Crystal record: EuGe2P2 (R-3m)

EuGe2P2 was built from SrGe2P2 (R-3m) by replacing Sr by Eu.

VASP relaxed the cell in rev-vdW-DF2, with PBE PAW potentials (P, Ge_d, Eu), a 520 eV cutoff, Gaussian smearing of 0.1 eV. That geometry also served for r2SCAN+rVV10 (VASP) and BEEF-vdW (VASP).

Computing times, on virtual CPUs of a shared Intel Xeon server
Method | k-points | One run
rev-vdW-DF2 (VASP) | 12×12×12 | 17 min on 16 CPUs
BEEF-vdW (VASP) | 12×12×12 | 25 min on 4 CPUs
r2SCAN+rVV10 (VASP) | 12×12×12 | 14 min on 8 CPUs
HSE06 (VASP) | 7×7×7 | 2.6 h on 16 CPUs
One run is the wall time to compute the 5-atom cell from scratch, at fixed geometry with those k-points, plus any analysis of its bands, orbitals and charges, which differs between methods.

The formation energy's elemental references include orthorhombic P. rev-vdW-DF2: Without U the 4f levels lie too near the Fermi level. r2SCAN+rVV10: Without U the 4f levels lie too near the Fermi level. BEEF-vdW: Without U the 4f levels lie too near the Fermi level. BEEF-vdW is a GGA with nonlocal correlation for dispersion forces, fitted with surface chemistry in mind. The density of states is a broadened average over interpolated bands, and can be 20% or more from the value at the Fermi level itself. The spins were started parallel, and another order may lie lower.

The crystal is trigonal (R-3m). Its primitive cell in fractional coordinates:
a, b, c = 3.883, 3.883, 8.481 Å; α, β, γ = 103.23°, 103.23°, 60°
P 0.4098 0.4098 0.2295
P 0.5902 0.5902 0.7705
Ge 0.2093 0.2093 0.628
Ge 0.7907 0.7907 0.372
Eu 0 0 0

Method | Formation energy (eV/atom) | Spin moment per atom (μB) | Volume per atom (Å³) | Density of states at E_F (states/eV per atom)
rev-vdW-DF2 | −0.517 | 1.40 | 21.36 | 0.90
r2SCAN+rVV10 | n/a | 1.40 | n/a | 0.54
BEEF-vdW | n/a | 1.40 | n/a | 0.43

It has no band gap in rev-vdW-DF2, and the states at the Fermi level are mainly Eu f. OFR2 in the program VASP has no result, as it failed a test of convergence.